HfMoAs2O2 (C2/m)

This crystal was modelled from HfMoN2O2 (C2/m; itself made from TaNO by substitution) by replacing N by As.

How was it computed?
We optimised the atoms and lattice with plane-wave r2SCAN in VASP, keeping the symmetry. For comparison we relaxed it with PBEsol (VASP).

Computing times, on virtual CPUs of a shared Intel Xeon server
Method | k-points | One run
r2SCAN (VASP) | 8×8×5 | not given
r2SCAN (GPAW) | 8×8×5 | 24 min on 8 CPUs
PBEsol (VASP) | 8×8×5 | not given
TPSS (VASP) | 8×8×5 | not given
HSE06 (VASP) | 5×5×3 | not given
One run is the wall time to compute the 12-atom cell from scratch, at fixed geometry with those k-points, plus any analysis of its bands, orbitals and charges, which differs between methods.

An atom moved by 2.4 Å as the cell relaxed, so its bonds may not be those that it was built with. The cell's proportions changed by 72% as it relaxed. A machine-learned potential finds that this structure, once disturbed, distorts and gains at least 60 meV per atom. The density of states is a broadened average over interpolated bands, and can be 20% or more from the value at the Fermi level itself.

What does the calculation predict?
Property | r2SCAN | PBEsol
Formation energy (eV/atom) | −1.526 | −1.423
Volume per atom (Å³) | 16.35 | 15.93
Density of states within 0.4 eV of E_F (states/eV per atom) | 0.27 | 0.31

It has no band gap in r2SCAN, and the states at the Fermi level are mainly Mo d. The machine-learned potential PET-OMat-S has no result, as it relaxes the crystal to another structure.

Where are the atoms?
The crystal is monoclinic (C2/m). Its primitive cell in POSCAR format:
HfMoAs2O2
1.0
6.2027 -1.6709 -0.2606
6.2027 1.6709 -0.2606
-1.599 0 9.5347
As O Mo Hf
4 4 2 2
Direct
0.7954 0.7954 0.2009
0.2046 0.2046 0.7991
0.3908 0.3908 0.9313
0.6092 0.6092 0.0687
0.6716 0.6716 0.4757
0.3284 0.3284 0.5243
0.9868 0.9868 0.6831
0.0132 0.0132 0.3169
0.4509 0.4509 0.1979
0.5491 0.5491 0.8021
0.1784 0.1784 0.3619
0.8216 0.8216 0.6381